Relaxed structures: Li2Cd2NP

Shear strain was applied to Li2Cd2NP between [0001] and [11-20]. The strain is the decrease of the right angle between them, in hundredths of a radian. Only the atoms relaxed in the strained cells.

Li2Cd2NP (R3m), +1.5% shear strain between [0001] and [11-20], relaxed in PBEsol (VASP):
6
Lattice="-0.0152 -2.0299 -3.5159 -0.0305 -4.0598 0 -6.4557 1.9814 1.172" pbc="T T T"
Cd -4.253 -4.088 -2.344
Li -5.835 -2.063 -1.172
P -3.257 -2.06 -1.172
Cd -0.676 -2.032 -1.172
Li -2.18 -0.014 0
N -0.052 -0.015 0

Li2Cd2NP (R3m), +3% shear strain between [0001] and [11-20], relaxed in PBEsol (VASP):
6
Lattice="-0.0305 -2.0299 -3.5159 -0.0609 -4.0598 0 -6.4405 1.9328 1.172" pbc="T T T"
Cd -4.284 -4.115 -2.345
Li -5.85 -2.096 -1.173
P -3.272 -2.09 -1.173
Cd -0.691 -2.033 -1.171
Li -2.179 -0.027 0.002
N -0.052 -0.03 0

Li2Cd2NP (R3m), +4.5% shear strain between [0001] and [11-20], relaxed in PBEsol (VASP):
6
Lattice="-0.0457 -2.0299 -3.5159 -0.0914 -4.0598 0 -6.4252 1.8843 1.172" pbc="T T T"
Cd -4.316 -4.144 -2.346
Li -5.863 -2.129 -1.175
P -3.288 -2.12 -1.174
Cd -0.707 -2.035 -1.17
Li -2.178 -0.041 0.004
N -0.053 -0.044 0.001
